Relaxed structures: Ti7VC4

One point defect at a time was put into Ti7VC4: C vacancy (next to 6 Ti); Ti vacancy (site 1 of 3). The perfect cell has 24 atoms. Its lattice was held, and the atoms relaxed.

Ti7VC4 (R3m), relaxed in PBEsol:
{"group": "R3m", "cell": {"a": 5.992, "c": 14.73}, "sites": [["C", "3a", 0, 0, 0.1249], ["C", "9b", 0.0046, 0.5023, 0.6236], ["Ti", "3a", 0, 0, 0.3668], ["Ti", "9b", 0.0118, 0.5059, 0.8755], ["Ti", "9b", 0.1723, 0.3445, 0.7079], ["V", "3a", 0, 0, 0.8872]]}

A neutral C vacancy (next to 6 Ti) in Ti7VC4 (R3m), 24-atom cell, relaxed in r2SCAN:
{"group": "R3m", "cell": {"a": 6.04, "c": 29.718}, "sites": [["C", "3a", 0, 0, 0.4376], ["C", "9b", 0.0042, 0.5021, 0.1897], ["C", "9b", 0.0059, 0.503, 0.6868], ["Ti", "3a", 0, 0, 0.3146], ["Ti", "3a", 0, 0, 0.8188], ["Ti", "9b", 0.0028, 0.5014, 0.5633], ["Ti", "9b", 0.0143, 0.5072, 0.061], ["Ti", "9b", 0.1668, 0.3336, 0.6445], ["Ti", "9b", 0.1741, 0.3483, 0.1476], ["V", "3a", 0, 0, 0.0534], ["V", "3a", 0, 0, 0.559]]}

A neutral C vacancy (next to 6 Ti) in Ti7VC4 (R3m), 24-atom cell, relaxed in PBEsol:
{"group": "R3m", "cell": {"a": 5.992, "c": 29.46}, "sites": [["C", "3a", 0, 0, 0.4376], ["C", "9b", 0.0039, 0.502, 0.1897], ["C", "9b", 0.0057, 0.5029, 0.6867], ["Ti", "3a", 0, 0, 0.3145], ["Ti", "3a", 0, 0, 0.8185], ["Ti", "9b", 0.0003, 0.5001, 0.3111], ["Ti", "9b", 0.0025, 0.5012, 0.5635], ["Ti", "9b", 0.0135, 0.5067, 0.0611], ["Ti", "9b", 0.1736, 0.3472, 0.1475], ["V", "3a", 0, 0, 0.0539], ["V", "3a", 0, 0, 0.5592]]}

A neutral Ti vacancy (site 1 of 3) in Ti7VC4 (R3m), 24-atom cell, relaxed in r2SCAN:
23
Lattice="3.0202 5.2311 0 6.0404 0 0 3.0202 1.7437 -9.906" pbc="T T T"
Ti 9.006 5.199 -9.426
Ti 7.637 2.569 -9.283
Ti 6.044 5.329 -9.283
C 2.972 1.716 -8.029
Ti 9.085 3.418 -6.853
Ti 7.502 6.159 -6.853
Ti 10.617 6.13 -6.748
V 6.086 3.514 -6.596
C 4.58 2.644 -5.64
C 7.571 2.654 -5.583
C 6.084 5.23 -5.583
Ti 3.055 1.764 -4.453
Ti 6.062 1.821 -4.35
Ti 4.608 4.339 -4.35
Ti 7.528 4.346 -4.32
C 6.058 3.498 -3.091
Ti 4.543 2.623 -1.93
Ti 7.46 2.605 -1.816
Ti 5.986 5.158 -1.816
V 9.082 5.243 -1.626
C 5.97 1.717 -0.668
C 4.472 4.311 -0.668
C 7.541 4.354 -0.613

A neutral Ti vacancy (site 1 of 3) in Ti7VC4 (R3m), 24-atom cell, relaxed in PBEsol:
23
Lattice="2.9959 5.189 0 5.9917 0 0 2.9959 1.7297 -9.8199" pbc="T T T"
Ti 8.936 5.159 -9.332
Ti 7.558 2.55 -9.201
Ti 5.987 5.271 -9.201
C 2.957 1.707 -7.969
Ti 9.014 3.396 -6.798
Ti 7.448 6.109 -6.798
Ti 10.531 6.08 -6.692
V 6.033 3.483 -6.552
C 4.54 2.621 -5.583
C 7.512 2.632 -5.537
C 6.036 5.189 -5.537
Ti 3.03 1.749 -4.407
Ti 6.015 1.801 -4.312
Ti 4.567 4.308 -4.312
Ti 7.471 4.314 -4.285
C 6.009 3.469 -3.064
Ti 4.508 2.603 -1.909
Ti 7.406 2.583 -1.8
Ti 5.94 5.122 -1.8
V 9.001 5.197 -1.625
C 5.932 1.697 -0.65
C 4.436 4.288 -0.65
C 7.48 4.319 -0.609
